Relaxed structures: Ti4P3

One point defect at a time was put into Ti4P3: P-on-Ti antisite; P interstitial; Ti interstitial. The perfect cell has 28 atoms. Its lattice was held, and the atoms relaxed.

Ti4P3 (I-43d), relaxed in rVV10 (our DFT code):
{"group": "I-43d", "cell": {"a": 7.463}, "sites": [["P", "12a", 0, 0.25, 0.375], ["Ti", "16c", 0.0692, 0.0692, 0.0692]]}

A neutral P-on-Ti antisite in Ti4P3 (I-43d), 28-atom cell, relaxed in r2SCAN (our DFT code):
{"group": "R3", "cell": {"a": 10.48, "c": 12.835}, "sites": [["P", "3a", 0, 0, 0.638], ["P", "9b", 0.1542, 0.4443, 0.2031], ["P", "9b", 0.1642, 0.7066, 0.96], ["P", "9b", 0.1678, 0.458, 0.7081], ["P", "9b", 0.1703, 0.7152, 0.4642], ["Ti", "3a", 0, 0, 0.1823], ["Ti", "3a", 0, 0, 0.4342], ["Ti", "3a", 0, 0, 0.9293], ["Ti", "9b", 0.0465, 0.4555, 0.5235], ["Ti", "9b", 0.0473, 0.5954, 0.7736], ["Ti", "9b", 0.0508, 0.4527, 0.0243], ["Ti", "9b", 0.067, 0.804, 0.6152]]}

A neutral P-on-Ti antisite in Ti4P3 (I-43d), 28-atom cell, relaxed in PBEsol (VASP):
{"group": "R3", "cell": {"a": 10.383, "c": 12.716}, "sites": [["P", "3a", 0, 0, 0.6412], ["P", "9b", 0.1551, 0.4448, 0.2039], ["P", "9b", 0.1638, 0.7062, 0.9599], ["P", "9b", 0.167, 0.4582, 0.7084], ["P", "9b", 0.1732, 0.7148, 0.4623], ["Ti", "3a", 0, 0, 0.1818], ["Ti", "3a", 0, 0, 0.434], ["Ti", "3a", 0, 0, 0.9299], ["Ti", "9b", 0.0468, 0.4561, 0.524], ["Ti", "9b", 0.0477, 0.5972, 0.7737], ["Ti", "9b", 0.0511, 0.4524, 0.0248], ["Ti", "9b", 0.0667, 0.5987, 0.2807]]}

A neutral P-on-Ti antisite in Ti4P3 (I-43d), 28-atom cell, relaxed in rVV10 (our DFT code):
{"group": "R3", "cell": {"a": 10.554, "c": 12.926}, "sites": [["P", "3a", 0, 0, 0.6394], ["P", "9b", 0.154, 0.444, 0.203], ["P", "9b", 0.164, 0.7063, 0.9599], ["P", "9b", 0.1676, 0.458, 0.708], ["P", "9b", 0.1702, 0.7153, 0.4642], ["Ti", "3a", 0, 0, 0.1818], ["Ti", "3a", 0, 0, 0.4342], ["Ti", "3a", 0, 0, 0.9294], ["Ti", "9b", 0.0467, 0.4556, 0.5236], ["Ti", "9b", 0.0477, 0.5964, 0.7737], ["Ti", "9b", 0.0509, 0.4523, 0.0244], ["Ti", "9b", 0.0668, 0.8029, 0.6148]]}

A neutral P interstitial in Ti4P3 (I-43d), 28-atom cell, relaxed in r2SCAN (our DFT code):
{"group": "P-4", "cell": {"a": 7.411, "c": 7.411}, "sites": [["P", "1b", 0, 0, 0.5], ["P", "1c", 0.5, 0.5, 0], ["P", "1d", 0.5, 0.5, 0.5], ["P", "2g", 0, 0.5, 0.7583], ["P", "4h", 0.1217, 0.7497, 0.1217], ["P", "4h", 0.2424, 0.3598, 0.3869], ["Ti", "4h", 0.0663, 0.821, 0.8006], ["Ti", "4h", 0.0734, 0.6807, 0.4414], ["Ti", "4h", 0.1794, 0.4279, 0.071], ["Ti", "4h", 0.3039, 0.4283, 0.7289]]}

A neutral P interstitial in Ti4P3 (I-43d), 28-atom cell, relaxed in PBEsol (VASP):
{"group": "P-4", "cell": {"a": 7.342, "c": 7.342}, "sites": [["P", "1b", 0, 0, 0.5], ["P", "1c", 0.5, 0.5, 0], ["P", "1d", 0.5, 0.5, 0.5], ["P", "2g", 0, 0.5, 0.758], ["P", "4h", 0.1209, 0.75, 0.1209], ["P", "4h", 0.2428, 0.3608, 0.3864], ["Ti", "4h", 0.0664, 0.8213, 0.7998], ["Ti", "4h", 0.0744, 0.6794, 0.4414], ["Ti", "4h", 0.1789, 0.4274, 0.0696], ["Ti", "4h", 0.3042, 0.4271, 0.7294]]}

A neutral P interstitial in Ti4P3 (I-43d), 28-atom cell, relaxed in rVV10 (our DFT code):
{"group": "P-4", "cell": {"a": 7.463, "c": 7.463}, "sites": [["P", "1b", 0, 0, 0.5], ["P", "1c", 0.5, 0.5, 0], ["P", "1d", 0.5, 0.5, 0.5], ["P", "2g", 0, 0.5, 0.7576], ["P", "4h", 0.1217, 0.75, 0.1205], ["P", "4h", 0.2411, 0.3595, 0.3865], ["Ti", "4h", 0.0664, 0.8214, 0.7989], ["Ti", "4h", 0.0753, 0.6796, 0.4406], ["Ti", "4h", 0.1789, 0.4275, 0.0708], ["Ti", "4h", 0.304, 0.4276, 0.7297]]}

A neutral Ti interstitial in Ti4P3 (I-43d), 28-atom cell, relaxed in r2SCAN (our DFT code):
{"group": "P-4", "cell": {"a": 7.411, "c": 7.411}, "sites": [["P", "1b", 0, 0, 0.5], ["P", "1c", 0.5, 0.5, 0], ["P", "2g", 0, 0.5, 0.7463], ["P", "4h", 0.1217, 0.7507, 0.1206], ["P", "4h", 0.2389, 0.3661, 0.3754], ["Ti", "1d", 0.5, 0.5, 0.5], ["Ti", "4h", 0.0689, 0.8214, 0.7998], ["Ti", "4h", 0.0862, 0.6793, 0.4418], ["Ti", "4h", 0.1743, 0.4263, 0.0577], ["Ti", "4h", 0.3075, 0.427, 0.7399]]}

A neutral Ti interstitial in Ti4P3 (I-43d), 28-atom cell, relaxed in PBEsol (VASP):
{"group": "P-4", "cell": {"a": 7.342, "c": 7.342}, "sites": [["P", "1b", 0, 0, 0.5], ["P", "1c", 0.5, 0.5, 0], ["P", "2g", 0, 0.5, 0.7455], ["P", "4h", 0.1218, 0.7511, 0.12], ["P", "4h", 0.2385, 0.3653, 0.3757], ["Ti", "1d", 0.5, 0.5, 0.5], ["Ti", "4h", 0.0688, 0.821, 0.7992], ["Ti", "4h", 0.0866, 0.6784, 0.4412], ["Ti", "4h", 0.1744, 0.4266, 0.0585], ["Ti", "4h", 0.3074, 0.4273, 0.7388]]}

A neutral Ti interstitial in Ti4P3 (I-43d), 28-atom cell, relaxed in rVV10 (our DFT code):
{"group": "P-4", "cell": {"a": 7.463, "c": 7.463}, "sites": [["P", "1b", 0, 0, 0.5], ["P", "1c", 0.5, 0.5, 0], ["P", "2g", 0, 0.5, 0.745], ["P", "4h", 0.1214, 0.751, 0.1198], ["P", "4h", 0.2387, 0.3652, 0.3756], ["Ti", "1d", 0.5, 0.5, 0.5], ["Ti", "4h", 0.0688, 0.8214, 0.7986], ["Ti", "4h", 0.087, 0.6781, 0.4412], ["Ti", "4h", 0.1737, 0.4261, 0.0592], ["Ti", "4h", 0.3069, 0.4259, 0.7407]]}
